Relaxed structures: Mg2CdZnO4

In Mg2CdZnO4, one Cd atom in 4 was replaced by Ga or Sb. All runs used one cell of 32 atoms, in which the atoms and the lattice relaxed.

Mg2CdZnO4 (P4mm), relaxed in PBE (VASP):
{"group": "P4mm", "cell": {"a": 3.129, "c": 9.015}, "sites": [["Cd", "1a", 0, 0, 0.2472], ["Mg", "1a", 0, 0, 0.7461], ["Mg", "1b", 0.5, 0.5, 0.5095], ["O", "1a", 0, 0, 0.5208], ["O", "1a", 0, 0, 0.9812], ["O", "1b", 0.5, 0.5, 0.2695], ["O", "1b", 0.5, 0.5, 0.7485], ["Zn", "1b", 0.5, 0.5, 0.9773]]}

Mg2CdZnO4 (P4mm), relaxed in SCAN (VASP):
{"group": "P4mm", "cell": {"a": 3.099, "c": 8.772}, "sites": [["Cd", "1a", 0, 0, 0.2478], ["Mg", "1a", 0, 0, 0.7483], ["Mg", "1b", 0.5, 0.5, 0.5101], ["O", "1a", 0, 0, 0.5187], ["O", "1a", 0, 0, 0.982], ["O", "1b", 0.5, 0.5, 0.2608], ["O", "1b", 0.5, 0.5, 0.7488], ["Zn", "1b", 0.5, 0.5, 0.9835]]}

Ga substituting for Cd in Mg2CdZnO4 (P4mm), 1 in 4, relaxed in PBE (VASP):
{"group": "I4mm", "cell": {"a": 6.051, "c": 19.457}, "sites": [["Cd", "2a", 0, 0, 0.1296], ["Cd", "4b", 0, 0.5, 0.1407], ["Ga", "2a", 0, 0, 0.5933], ["Mg", "2a", 0, 0, 0.3816], ["Mg", "2a", 0, 0, 0.8795], ["Mg", "4b", 0, 0.5, 0.3812], ["Mg", "8c", 0.2442, 0.2442, 0.9935], ["O", "2a", 0, 0, 0.2569], ["O", "2a", 0, 0, 0.4904], ["O", "2a", 0, 0, 0.7679], ["O", "2a", 0, 0, 0.9873], ["O", "4b", 0, 0.5, 0.2625], ["O", "4b", 0, 0.5, 0.4847], ["O", "8c", 0.2298, 0.2298, 0.602], ["O", "8c", 0.2478, 0.2478, 0.3777], ["Zn", "8c", 0.2482, 0.2482, 0.7705]]}

Sb substituting for Cd in Mg2CdZnO4 (P4mm), 1 in 4, relaxed in PBE (VASP):
{"group": "I4mm", "cell": {"a": 6.091, "c": 19.809}, "sites": [["Cd", "2a", 0, 0, 0.1376], ["Cd", "4b", 0, 0.5, 0.139], ["Mg", "2a", 0, 0, 0.3787], ["Mg", "2a", 0, 0, 0.8796], ["Mg", "4b", 0, 0.5, 0.382], ["Mg", "8c", 0.2408, 0.2408, 0.9922], ["O", "2a", 0, 0, 0.2598], ["O", "2a", 0, 0, 0.5008], ["O", "2a", 0, 0, 0.7749], ["O", "2a", 0, 0, 0.9806], ["O", "4b", 0, 0.5, 0.2594], ["O", "4b", 0, 0.5, 0.4825], ["O", "8c", 0.2444, 0.2444, 0.3776], ["O", "8c", 0.2499, 0.2499, 0.096], ["Sb", "2a", 0, 0, 0.61], ["Zn", "8c", 0.2479, 0.2479, 0.7724]]}

Sb substituting for Cd in Mg2CdZnO4 (P4mm), 1 in 4, relaxed in SCAN (VASP):
{"group": "I4mm", "cell": {"a": 5.997, "c": 19.49}, "sites": [["Cd", "2a", 0, 0, 0.1367], ["Cd", "4b", 0, 0.5, 0.1392], ["Mg", "2a", 0, 0, 0.3792], ["Mg", "2a", 0, 0, 0.88], ["Mg", "4b", 0, 0.5, 0.3815], ["Mg", "8c", 0.2413, 0.2413, 0.9916], ["O", "2a", 0, 0, 0.2611], ["O", "2a", 0, 0, 0.5005], ["O", "2a", 0, 0, 0.7756], ["O", "2a", 0, 0, 0.9814], ["O", "4b", 0, 0.5, 0.2608], ["O", "4b", 0, 0.5, 0.4826], ["O", "8c", 0.2448, 0.2448, 0.3776], ["O", "8c", 0.2493, 0.2493, 0.5954], ["Sb", "2a", 0, 0, 0.6105], ["Zn", "8c", 0.2475, 0.2475, 0.7721]]}
